YCu3As2 (P-3m1)

This crystal was modelled from YCu3P2 (P-3m1) by replacing P by As.

How was it computed?
Our DFT code relaxed the cell in r2SCAN, with our DFT code's soft PAW datasets, plane waves to 500 eV, Gaussian smearing of 0.1 eV. A copy was also relaxed with PBEsol (Quantum ESPRESSO), the machine-learned potential PET-MAD-S 1.6 and SCAN+rVV10 (VASP).

Computing times, on virtual CPUs of a shared AMD EPYC server
Method | k-points | One run
r2SCAN (our DFT code) | 10×10×5 | 44 s on 1 CPU
r2SCAN (VASP) | 10×10×5 | not given
PBEsol (Quantum ESPRESSO) | 10×10×5 | not given
SCAN+rVV10 (VASP) | 10×10×5 | not given
SCAN (GPAW) | 10×10×5 | not given
HSE06 (our DFT code) | 10×10×5 | 40 s on 8 CPUs
PET-MAD-S 1.6 | n/a | under 1 s on 1 CPU
One run is the wall time to compute the 6-atom cell from scratch, at fixed geometry with those k-points, plus any analysis of its bands, orbitals and charges, which differs between methods.

A machine-learned potential finds that this structure, once disturbed, distorts and gains at least 19 meV per atom. SCAN+rVV10 is the meta-GGA SCAN with nonlocal correlation for dispersion forces. The density of states is a broadened average over interpolated bands, and can be 20% or more from the value at the Fermi level itself.

Where are the atoms?
The crystal is trigonal (P-3m1). Its primitive cell in extended XYZ format, in Å:
6
Lattice="4.0888 0 0 -2.0444 3.541 0 0 0 6.7168" pbc="T T T"
As 0 2.361 5.017
As 2.044 1.18 1.7
Cu 0 0 3.358
Cu 0 2.361 2.387
Cu 2.044 1.18 4.33
Y 0 0 0

What does the calculation predict?
Property | Method and value
Formation energy (eV/atom) | r2SCAN gives −0.567, PBEsol gives −0.501, PET-MAD-S 1.6 gives −0.573, SCAN+rVV10 gives −0.566
Volume per atom (Å³) | r2SCAN gives 16.21, PBEsol gives 15.74, PET-MAD-S 1.6 gives 16.20, SCAN+rVV10 gives 15.81
Density of states within 0.4 eV of E_F (states/eV per atom) | r2SCAN gives 0.08, PBEsol gives 0.13, SCAN+rVV10 gives 0.10

It has no band gap in r2SCAN. It has none in HSE06 either.

What is known of its stability?
At 0 K, PET-MAD-S 1.6 finds almost no stiffness against one strain.